Computed properties of Zn2ZrO4 (Imma)

Zn2ZrO4 was modelled from Mg2SnO4 (Imma) by replacing Sn by Zr, then replacing Mg by Zn.

The geometry is from r2SCAN (500 eV cutoff) under symmetry constraints. Single-point runs followed with the hybrid HSE06. Values from PBEsol and the machine-learned potential SevenNet-0 follow a separate relaxation.

Computing times, on virtual CPUs of a shared AMD EPYC server
Method | k-points | One run
r2SCAN | 5×5×5 | 37 s on 1 CPU
PBEsol | 5×5×5 | 29 s on 1 CPU
r2SCAN+D3(BJ) | 5×5×5 | 19 s on 1 CPU
HSE06 | 3×3×3 | 45 s on 1 CPU
HISS | 3×3×3 | 52 s on 1 CPU
SevenNet-0 | n/a | under 1 s on 1 CPU
One run is the wall time to compute the 14-atom cell from scratch, at fixed geometry with those k-points, plus any analysis of its bands, orbitals and charges, which differs between methods.

Property | r2SCAN | HSE06 | PBEsol | SevenNet-0
Band gap (eV) | 2.73 | 3.89 | 2.10 | n/a
Formation energy (eV/atom) | −2.428 | n/a | −2.235 | −2.186
Volume per atom (Å³) | 11.84 | n/a | 11.75 | 12.34
Mean static permittivity | 18.2 | n/a | 19.9 | n/a
Bulk modulus (GPa) | n/a | n/a | 155 | 138
Harmonic-mean electron mass (m_e) | 0.359 | n/a | 0.330 | n/a
Harmonic-mean hole mass (m_e) | 1.42 | n/a | 1.39 | n/a
Long-wavelength refractive index | 2.07 | n/a | 2.17 | n/a
Shear modulus (GPa) | n/a | n/a | 56 | 46
Debye temperature from elasticity (K) | n/a | n/a | 457 | 419
Highest TO phonon at Γ (cm⁻¹) | 668 | n/a | 655 | 632

In r2SCAN the gap is indirect; the valence edge is mainly O p; the conduction edge is mainly Zn s and O s.

At 0 K, r2SCAN finds no imaginary vibration at the zone centre.

Orthorhombic, Imma (No. 74), with a = 5.995 Å, b = 6.329 Å, c = 8.737 Å
O 8h (0, 0.018, 0.239), 8i (0.232, 3/4, 0.003)
Zn 4c (1/4, 1/4, 1/4), 4e (0, 1/4, 0.640)
Zr 4a (0, 0, 0)

Zr has 6 O at 2.09 to 2.11 Å.